Relaxed structures: KNaZnO2

The amount of Se in KNaZnO2 was varied, by putting it in place of one O atom in cells of 50, 20 and 10 atoms. In each cell the atoms and the lattice relaxed.

Se substituting for O in KNaZnO2 (C2/c), 5% Se, relaxed in HSE06:
50
Lattice="-0.0969 -9.9259 -0.0983 8.1503 -4.8537 2.6033 -4.9382 4.997 8.1306" pbc="T T T"
O 3.031 -8.475 0.951
O 0.156 -1.411 1.072
O -0.922 -6.276 1.575
O 2.004 -3.583 1.61
K 3.448 -11.081 2.349
Na 6.836 -5.169 2.362
Na 3.492 -5.018 2.37
Zn 6.719 -12.071 2.519
K 0.563 -8.609 2.518
K 6.601 -8.609 2.494
Zn 3.65 -7.614 2.59
Na 0.668 -5.151 2.632
Zn 0.767 -2.358 2.696
O 2.256 -6.492 3.638
Se 5.178 -3.552 3.829
O -0.524 -3.491 3.782
O 4.349 -8.435 4.21
O 1.417 -1.346 4.29
O -1.341 1.687 4.54
K 2.51 -4.018 5.088
Na 3.095 -10.107 5.216
K 5.949 -6.333 5.181
Na -2.779 -0.044 5.232
Na 5.998 -9.484 5.278
Zn 3.006 -7.337 5.281
K 0.078 -6.29 5.387
K -2.874 -3.663 5.363
Zn 0.036 -2.433 5.356
Na 0.202 0.296 5.449
Zn 5.976 -12.121 5.501
Zn -2.741 2.717 5.603
O 1.751 -8.462 6.433
O -1.243 -1.325 6.43
O 4.781 -10.933 6.576
O 3.672 -6.264 6.835
O 0.749 -3.411 6.952
O -2.158 -6.387 7.165
K 2.386 -1.343 7.81
Zn 2.408 -7.402 7.975
Na -0.522 -5.013 7.985
Na 2.45 -4.626 7.975
Zn -0.577 -2.296 8.034
K -3.486 -1.183 7.973
Na -3.508 -4.731 8.06
K -0.459 1.496 8.175
Zn -3.522 2.398 8.154
O 1.117 -6.192 9.022
O 4.015 -3.336 9.08
O 3.101 -8.237 9.637
O 0.117 -1.449 9.653

Se substituting for O in KNaZnO2 (C2/c), 5% Se, relaxed in PBEsol:
50
Lattice="-0.0984 -9.8641 -0.104 8.1004 -4.8204 2.6042 -4.8978 4.9697 8.1147" pbc="T T T"
O 2.999 -8.416 0.95
O 0.143 -1.403 1.07
O -0.91 -6.241 1.566
O 2.014 -3.544 1.615
Na 6.799 -5.125 2.349
K 3.428 -11.03 2.351
Na 3.483 -4.993 2.37
Zn 6.674 -11.991 2.516
K 0.55 -8.544 2.51
K 6.556 -8.543 2.491
Zn 3.622 -7.584 2.585
Na 0.666 -5.108 2.622
Zn 0.761 -2.329 2.692
O 2.233 -6.451 3.635
O -0.531 -3.463 3.775
Se 5.157 -3.525 3.832
O 4.336 -8.369 4.203
O 1.423 -1.34 4.282
O -1.318 1.677 4.528
K 2.504 -3.977 5.083
Na 3.076 -10.033 5.201
K 5.911 -6.291 5.162
Na -2.755 -0.038 5.214
Na 5.964 -9.426 5.267
Zn 2.99 -7.273 5.273
K -2.858 -3.628 5.338
Zn 0.032 -2.424 5.347
K 0.083 -6.265 5.367
Na 0.206 0.285 5.445
Zn 5.933 -12.052 5.493
Zn -2.719 2.711 5.596
O 1.734 -8.401 6.421
O -1.246 -1.319 6.419
O 4.742 -10.859 6.566
O 3.664 -6.218 6.819
O 0.766 -3.377 6.938
O -2.123 -6.347 7.144
K 2.383 -1.351 7.799
Zn 2.395 -7.358 7.96
Na -0.512 -4.966 7.964
Na -3.475 -4.704 8.039
Na 2.44 -4.602 7.965
Zn -0.563 -2.261 8.021
K -3.454 -1.185 7.955
Zn -3.493 2.377 8.137
K -0.446 1.509 8.162
O 1.1 -6.154 9.009
O 3.988 -3.311 9.071
O 3.106 -8.167 9.617
O 0.146 -1.443 9.64

Se substituting for O in KNaZnO2 (C2/c), 5% Se, relaxed in r2SCAN:
50
Lattice="-0.0951 -9.8741 -0.0966 8.1194 -4.8299 2.5795 -4.9332 4.9708 8.0962" pbc="T T T"
O 3.008 -8.427 0.934
O 0.151 -1.403 1.067
O -0.914 -6.234 1.567
O 2.001 -3.565 1.603
K 3.431 -11.016 2.324
Na 6.812 -5.146 2.33
Na 3.481 -5.001 2.349
Zn 6.691 -12.008 2.5
K 0.562 -8.568 2.502
K 6.579 -8.57 2.476
Zn 3.635 -7.584 2.571
Na 0.67 -5.124 2.622
Zn 0.765 -2.345 2.684
O 2.242 -6.461 3.614
O -0.517 -3.487 3.771
Se 5.158 -3.537 3.804
O 4.334 -8.401 4.185
O 1.411 -1.336 4.272
O -1.339 1.674 4.518
K 2.481 -4.003 5.058
Na 3.078 -10.059 5.189
Na 5.979 -9.436 5.247
K 5.929 -6.308 5.155
Na -2.782 -0.042 5.203
Zn 2.991 -7.301 5.251
K -2.868 -3.641 5.343
Zn 0.025 -2.415 5.334
K 0.075 -6.246 5.367
Na 0.194 0.295 5.422
Zn 5.952 -12.059 5.463
Zn -2.739 2.704 5.577
O 1.74 -8.427 6.399
O -1.253 -1.304 6.398
O 4.759 -10.869 6.537
O 3.65 -6.228 6.798
O 0.733 -3.396 6.922
O -2.158 -6.349 7.139
K 2.365 -1.33 7.77
Zn 2.387 -7.366 7.933
Na -0.537 -4.983 7.948
Na 2.427 -4.6 7.931
K -3.491 -1.175 7.939
Na -3.511 -4.709 8.022
Zn -0.59 -2.276 7.995
K -0.47 1.482 8.136
Zn -3.524 2.38 8.114
O 1.095 -6.157 8.973
O 3.986 -3.327 9.025
O 3.078 -8.2 9.588
O 0.113 -1.445 9.611

Se substituting for O in KNaZnO2 (C2/c), 5% Se, relaxed in r2SCAN+D4:
50
Lattice="-0.0964 -9.8325 -0.094 8.0911 -4.8088 2.5756 -4.9158 4.9471 8.0793" pbc="T T T"
O 2.992 -8.39 0.932
O 0.147 -1.394 1.067
O -0.91 -6.205 1.562
O 1.991 -3.557 1.595
K 3.417 -10.962 2.317
Na 6.785 -5.126 2.329
Na 3.466 -4.983 2.343
Zn 6.662 -11.96 2.5
K 0.562 -8.536 2.5
K 6.558 -8.541 2.474
Zn 3.623 -7.555 2.567
Na 0.667 -5.108 2.62
Zn 0.763 -2.337 2.681
O 2.23 -6.437 3.61
O -0.516 -3.48 3.77
Se 5.131 -3.52 3.797
O 4.321 -8.37 4.175
O 1.411 -1.327 4.263
O -1.33 1.666 4.509
K 2.467 -3.993 5.045
Na 3.071 -10.025 5.18
Na 5.958 -9.394 5.24
Zn 2.981 -7.275 5.243
K 5.91 -6.278 5.152
Na -2.773 -0.042 5.191
K -2.855 -3.629 5.339
Zn 0.025 -2.403 5.323
K 0.073 -6.212 5.361
Na 0.195 0.296 5.409
Zn 5.931 -12.008 5.453
Zn -2.729 2.693 5.567
O 1.733 -8.402 6.39
O -1.252 -1.294 6.389
O 4.743 -10.816 6.533
O 3.642 -6.2 6.786
O 0.731 -3.383 6.908
O -2.147 -6.324 7.128
K 2.355 -1.314 7.757
Zn 2.379 -7.337 7.918
Na -0.535 -4.965 7.935
Na 2.419 -4.578 7.913
K -3.484 -1.167 7.924
Na -3.503 -4.691 8.007
Zn -0.59 -2.266 7.98
K -0.468 1.465 8.119
Zn -3.514 2.367 8.096
O 1.09 -6.13 8.958
O 3.969 -3.315 9.006
O 3.065 -8.172 9.569
O 0.116 -1.44 9.591

Se substituting for O in KNaZnO2 (C2/c), 12.5% Se, relaxed in HSE06:
20
Lattice="-3.6053 5.129 2.8486 -3.8461 -5.1547 2.5805 4.6439 0.2638 5.3324" pbc="T T T"
K -2.151 -1.684 2.307
Zn -2.113 2.781 3.037
O -3.205 4.025 4.136
O -4.68 -1.378 4.316
O 1.482 -1.438 4.476
O -1.412 1.772 4.578
Na -2.923 0.04 5.039
K -3.148 -3.633 5.195
Na 3.393 -0.098 5.176
Na -0.022 0.127 5.161
Zn -0.031 -2.537 5.381
Na -5.795 0.347 5.491
Zn -2.736 2.852 5.667
O -1.36 -1.361 6.353
O -4.118 1.594 6.566
Se 1.682 1.538 6.718
O 0.718 -3.365 7.025
K -3.776 -1.256 7.753
K -1.16 1.064 7.798
Zn -0.569 -2.164 8.023

Se substituting for O in KNaZnO2 (C2/c), 12.5% Se, relaxed in PBEsol:
20
Lattice="-3.5764 5.1064 2.8403 -3.8273 -5.1387 2.5697 4.5992 0.2707 5.2927" pbc="T T T"
K -2.14 -1.7 2.256
Zn -2.119 2.78 3.033
O -3.18 4.031 4.146
O -4.663 -1.367 4.295
O 1.494 -1.454 4.486
O -1.383 1.78 4.561
Na -2.903 0.055 4.973
K -3.174 -3.591 5.145
Na 3.36 -0.093 5.125
Na -0.012 0.115 5.123
Zn -0.062 -2.544 5.353
Na -5.748 0.343 5.477
Zn -2.707 2.852 5.662
O -1.382 -1.358 6.313
O -4.089 1.582 6.531
Se 1.665 1.536 6.698
O 0.696 -3.354 6.992
K -3.751 -1.257 7.701
K -1.177 1.047 7.745
Zn -0.597 -2.156 7.982

Se substituting for O in KNaZnO2 (C2/c), 12.5% Se, relaxed in r2SCAN:
20
Lattice="-3.5915 5.1123 2.8339 -3.8429 -5.1481 2.5709 4.6056 0.2679 5.2699" pbc="T T T"
K -2.154 -1.706 2.266
Zn -2.116 2.785 3.02
O -3.18 4.038 4.133
O -4.682 -1.367 4.287
O 1.484 -1.451 4.474
O -1.401 1.776 4.55
Na -2.924 0.051 4.962
Na 3.363 -0.104 5.124
Na -0.033 0.113 5.105
K -3.162 -3.607 5.165
Zn -0.062 -2.546 5.333
Na -5.778 0.343 5.465
Zn -2.72 2.847 5.642
O -1.393 -1.366 6.282
O -4.1 1.568 6.508
Se 1.65 1.538 6.665
O 0.675 -3.376 6.972
K -3.791 -1.221 7.689
K -1.199 1.028 7.722
Zn -0.61 -2.168 7.955

Se substituting for O in KNaZnO2 (C2/c), 12.5% Se, relaxed in r2SCAN+D4:
20
Lattice="-3.5753 5.0873 2.8235 -3.8269 -5.1257 2.5648 4.595 0.2649 5.2666" pbc="T T T"
K -2.147 -1.692 2.279
Zn -2.103 2.773 3.008
O -3.166 4.023 4.125
O -4.655 -1.359 4.268
O 1.489 -1.444 4.466
O -1.386 1.764 4.533
Na -2.906 0.045 4.952
Na 3.356 -0.116 5.121
Na -0.027 0.111 5.096
K -3.141 -3.6 5.162
Zn -0.058 -2.538 5.323
Na -5.751 0.343 5.447
Zn -2.702 2.829 5.627
O -1.388 -1.363 6.269
O -4.081 1.552 6.492
Se 1.645 1.529 6.655
O 0.68 -3.37 6.957
K -3.772 -1.203 7.675
K -1.184 1.019 7.717
Zn -0.602 -2.164 7.94

Se substituting for O in KNaZnO2 (C2/c), 25% Se, relaxed in HSE06:
10
Lattice="1.6396 -0.2864 -5.3114 6.6425 0.6714 -0.1592 1.9449 -5.1819 2.1868" pbc="T T T"
O 8.436 -0.801 -4.507
K 5.959 -1.842 -3.849
O 3.749 -3.522 -3.594
Na 5.268 -5.205 -3.112
Zn 2.657 -2.156 -2.755
Se 7.054 -3.848 -1.367
O 2.618 -1.53 -1.01
K 3.73 -4.258 -0.782
Zn 7.888 -1.873 -0.161
Na 7.36 -4.419 1.594

Se substituting for O in KNaZnO2 (C2/c), 25% Se, relaxed in PBEsol:
10
Lattice="1.6336 -0.2974 -5.2726 6.548 0.6028 -0.1745 1.9629 -5.1581 2.1665" pbc="T T T"
O 8.328 -0.887 -4.499
K 5.884 -1.869 -3.783
O 3.729 -3.527 -3.54
Na 5.252 -5.215 -3.134
Zn 2.625 -2.143 -2.723
Se 7.03 -3.886 -1.396
O 2.671 -1.541 -0.971
K 3.754 -4.211 -0.838
Zn 7.811 -1.951 -0.166
Na 7.236 -4.49 1.542

Se substituting for O in KNaZnO2 (C2/c), 25% Se, relaxed in r2SCAN:
10
Lattice="1.6099 -0.2826 -5.2686 6.5942 0.6789 -0.1367 1.929 -5.1521 2.1773" pbc="T T T"
O 8.354 -0.774 -4.44
K 5.902 -1.832 -3.832
O 3.71 -3.51 -3.574
Na 5.214 -5.163 -3.056
Zn 2.643 -2.143 -2.722
Se 6.98 -3.802 -1.336
O 2.619 -1.505 -0.986
K 3.678 -4.245 -0.732
Zn 7.816 -1.848 -0.149
Na 7.287 -4.391 1.597

Se substituting for O in KNaZnO2 (C2/c), 25% Se, relaxed in r2SCAN+D4:
10
Lattice="1.6056 -0.2931 -5.2503 6.5563 0.652 -0.1396 1.9362 -5.1381 2.1626" pbc="T T T"
O 8.309 -0.812 -4.433
K 5.873 -1.847 -3.813
O 3.701 -3.517 -3.559
Na 5.202 -5.162 -3.061
Zn 2.634 -2.148 -2.712
Se 6.967 -3.819 -1.348
O 2.629 -1.495 -0.981
K 3.688 -4.241 -0.739
Zn 7.785 -1.87 -0.155
Na 7.245 -4.415 1.576
